Crystal record: Be15Ti6Co8 (Fm-3m)

The starting structure is that of Be15Zr6Ni8 (Fm-3m), with Ni replaced by Co, and Zr replaced by Ti.

VASP relaxed the atoms and the lattice in PBE, with PBE PAW potentials (Be, Ti_pv, Co), a 520 eV cutoff, Gaussian smearing of 0.1 eV and 4×4×4 k-points along the computed cell's own vectors. The spins are collinear and spin–orbit coupling is left out, so no moment has an orbital part. An atom's moment is the part within a sphere round it, so the atoms' moments needn't add up to the cell's.

Computing times, on virtual CPUs of a shared Intel Xeon server
Method | k-points | Work | Runs | Total CPU time
PBE (VASP) | 4×4×4 | 1 cell of 29 atoms, relaxed | 4 | 78 min
A total includes any relaxation, mostly from another method's geometry, and further runs for band edges, spin states, other properties or references, whose cells and meshes can differ.

The PBE formation energy is against the pure elements, each relaxed by the same method, and has no fitted corrections. In a test on known compounds, such values lay typically 0.05 eV per atom from measured enthalpies, and over 0.18 in one case of ten. It doesn't show whether the crystal is stable against other compounds.

Net spin moment of the 29-atom cell: PBE gives 0.00 μB
Formation energy: PBE gives −0.331 eV/atom
Volume: PBE gives 10.33 Å³ per atom

In PBE the state given has no atom with a moment of 0.1 μB or more, and no gap or one of under 0.1 eV. Its spins started with sizes of 2.5 μB on Co. The crystal was first relaxed from a start with parallel spins, and two other patterns of signs were then tried at that geometry. Both ended with much the same moments as the first. An order that wasn't tried may lie lower. The relaxation kept the symmetry of the atoms and their starting spins. Any distortions of under 0.02 Å were then averaged out.

The crystal is cubic, Fm-3m (No. 225), with a = 10.622 Å. These and the sites are of the conventional cell, and the computed one has 29 atoms.

Element | Site | Position | Spin moment in PBE (μB)
Be | 32f | 0.1753, 0.1753, 0.1753 | 0.00
Be | 24d | 0, 1/4, 1/4 | 0.00
Be | 4b | 0, 0, 1/2 | 0.00
Ti | 24e | 0, 0, 0.2144 | 0.00
Co | 32f | 0.1241, 0.1241, 0.3759 | 0.00